Mn3Ag2Al5 (P4/mmm)

Mn3Ag2Al5 was derived from Mn3Ag2Zn5 (P4/mmm; itself made from MnZn by substitution) by replacing Zn by Al.

Method
The geometry is from PBEsol (GPAW, 550 eV cutoff) under symmetry constraints. Single-point runs followed with rSCAN (VASP). Values from the machine-learned potential MACE-MPA-0 follow a separate relaxation.

Computing times, on virtual CPUs of a shared Intel Xeon server
Method | k-points | One run
PBEsol (GPAW) | 11×11×2 | 2.9 min on 8 CPUs
rSCAN (VASP) | 11×11×2 | not given
MACE-MPA-0 | n/a | under 1 s on 1 CPU
One run is the wall time to compute the 10-atom cell from scratch, at fixed geometry with those k-points, plus any analysis of its bands, orbitals and charges, which differs between methods.

The formation energy's elemental references include antiferromagnetic fcc Mn. The density of states is a broadened average over interpolated bands, and can be 20% or more from the value at the Fermi level itself. Bulk Mn3Ag2Al5 was computed with parallel spins. At its relaxed geometry under PBEsol, one antiparallel start ends about 250 meV per magnetic atom higher, and no other order was tried.

Structure
data_Mn3Ag2Al5
_symmetry_space_group_name_H-M 'P4/mmm'
_symmetry_Int_Tables_number 123
_cell_length_a 2.787
_cell_length_b 2.787
_cell_length_c 18.09
_cell_angle_alpha 90
_cell_angle_beta 90
_cell_angle_gamma 90
loop_
_atom_site_label
_atom_site_fract_x
_atom_site_fract_y
_atom_site_fract_z
Mn1 0 0 0
Mn2 0 0 0.1838
Al1 0.5 0.5 0.0913
Al2 0.5 0.5 0.274
Al3 0.5 0.5 0.5
Ag1 0 0 0.3894

Properties
Property | PBEsol | MACE-MPA-0 | rSCAN
Formation energy (eV/atom) | −0.164 | −0.190 | n/a
Spin moment per atom (μB) | 0.65 | n/a | 0.77
Volume per atom (Å³) | 14.05 | 14.58 | n/a
Bulk modulus (GPa) | n/a | 112 | n/a
Density of states at E_F (states/eV per atom) | 0.45 | n/a | 0.40

It has no band gap in PBEsol, and the states at the Fermi level are mainly Mn d.

Stability
At 0 K, MACE-MPA-0 finds no imaginary vibration in a supercell of 40 atoms.